Orthorhombic Nb2CoIr from first principles

Nb2CoIr was derived from NbCo (Pnma) by replacing 50% of the Co by Ir in an ordered pattern.

How was it computed?
Structure relaxed by r2SCAN in the program VASP. Relaxed separately: PBEsol (VASP) and the machine-learned potential MACE-MPA-0.

Computing times, on virtual CPUs of a shared AMD EPYC server
Method | k-points | One run
r2SCAN (VASP) | 7×10×8 | not given
r2SCAN (GPAW) | 7×10×8 | 7.7 min on 8 CPUs
PBEsol (VASP) | 7×10×8 | not given
TASK (VASP) | 7×10×8 | not given
MACE-MPA-0 | n/a | under 1 s on 1 CPU
PBEsol+DMFT (w2dynamics) | 8×6×6 | not given
One run is the wall time to compute the 8-atom cell from scratch, at fixed geometry with those k-points, plus any analysis of its bands, orbitals and charges, which differs between methods. DMFT's k-points and times are for primitive cells, which can have fewer atoms, and one run covers its bands and all the iterations of its loop.

The properties listed below are for a state with no moment on Co. The density of states is a broadened average over interpolated bands, and can be 20% or more from the value at the Fermi level itself.

Where are the atoms?
The crystal is orthorhombic (Pmn21). Its primitive cell in JSON:
{"lattice_angstrom": [[5.3411, 0.0, 0.0], [0.0, 4.316, 0.0], [0.0, 0.0, 5.3162]], "species": ["Co", "Co", "Ir", "Ir", "Nb", "Nb", "Nb", "Nb"], "fractional": [[0.0755, 0.25, 0.6442], [0.4245, 0.75, 0.1442], [0.9373, 0.75, 0.3623], [0.5627, 0.25, 0.8623], [0.1531, 0.25, 0.1167], [0.8437, 0.75, 0.8767], [0.3469, 0.75, 0.6167], [0.6563, 0.25, 0.3767]]}

What does the calculation predict?
Formation energy (eV/atom): r2SCAN gives −0.310, PBEsol gives −0.328, MACE-MPA-0 gives −0.282
Volume per atom (Å³): r2SCAN gives 15.32, PBEsol gives 14.92, MACE-MPA-0 gives 15.76
Bulk modulus (GPa): MACE-MPA-0 gives 214
Density of states within 0.4 eV of E_F (states/eV per atom): r2SCAN gives 0.69, PBEsol gives 0.79

It has no band gap in r2SCAN, and the states at the Fermi level are mainly Nb d and Co d. Dynamical mean-field theory (PBEsol+DMFT in w2dynamics; U = 7.3 eV and J = 0.88 eV on Co d; U = 3 eV and J = 0.48 eV on Nb d) describes the paramagnet at 600 K. Such results depend on U and J. The paramagnet is a Fermi liquid. It has a mass enhancement of 1.2 and no large unscreened d moment.

What is known of its stability?
At 0 K, MACE-MPA-0 finds no imaginary vibration in a supercell of 64 atoms.